Relaxed structures: BaO

In BaO, every O atom was replaced by S or Se. Each began in the structure of BaO, and the atoms and the lattice relaxed within its symmetry.

BaO (P63/mmc), relaxed in PBEsol (Quantum ESPRESSO):
{"group": "P6_3/mmc", "cell": {"a": 3.765, "c": 6.564}, "sites": [["Ba", "2c", "1/3", "2/3", 0.25], ["O", "2a", 0, 0, 0]]}

BaO (P63/mmc), relaxed in LDA (GPAW):
{"group": "P6_3/mmc", "cell": {"a": 3.73, "c": 6.504}, "sites": [["Ba", "2c", "1/3", "2/3", 0.25], ["O", "2a", 0, 0, 0]]}

BaO (P63/mmc), relaxed in BEEF-vdW (VASP):
{"group": "P6_3/mmc", "cell": {"a": 3.834, "c": 6.683}, "sites": [["Ba", "2c", "1/3", "2/3", 0.25], ["O", "2a", 0, 0, 0]]}

BaO (P63/mmc), relaxed in r2SCANh (VASP):
{"group": "P6_3/mmc", "cell": {"a": 3.779, "c": 6.605}, "sites": [["Ba", "2c", "1/3", "2/3", 0.25], ["O", "2a", 0, 0, 0]]}

BaS (P63/mmc), relaxed in BEEF-vdW (VASP):
{"group": "P6_3/mmc", "cell": {"a": 4.43, "c": 7.806}, "sites": [["Ba", "2c", "1/3", "2/3", 0.25], ["S", "2a", 0, 0, 0]]}

BaS (P63/mmc), relaxed in r2SCANh (VASP):
{"group": "P6_3/mmc", "cell": {"a": 4.4, "c": 7.759}, "sites": [["Ba", "2c", "1/3", "2/3", 0.25], ["S", "2a", 0, 0, 0]]}

BaSe (P63/mmc), relaxed in HSE06 (VASP):
{"group": "P6_3/mmc", "cell": {"a": 4.552, "c": 8.028}, "sites": [["Ba", "2c", "1/3", "2/3", 0.25], ["Se", "2a", 0, 0, 0]]}

BaSe (P63/mmc), relaxed in LDA (GPAW):
{"group": "P6_3/mmc", "cell": {"a": 4.457, "c": 7.88}, "sites": [["Ba", "2c", "1/3", "2/3", 0.25], ["Se", "2a", 0, 0, 0]]}

BaSe (P63/mmc), relaxed in BEEF-vdW (VASP):
{"group": "P6_3/mmc", "cell": {"a": 4.598, "c": 8.128}, "sites": [["Ba", "2c", "1/3", "2/3", 0.25], ["Se", "2a", 0, 0, 0]]}

BaSe (P63/mmc), relaxed in r2SCANh (VASP):
{"group": "P6_3/mmc", "cell": {"a": 4.555, "c": 8.054}, "sites": [["Ba", "2c", "1/3", "2/3", 0.25], ["Se", "2a", 0, 0, 0]]}
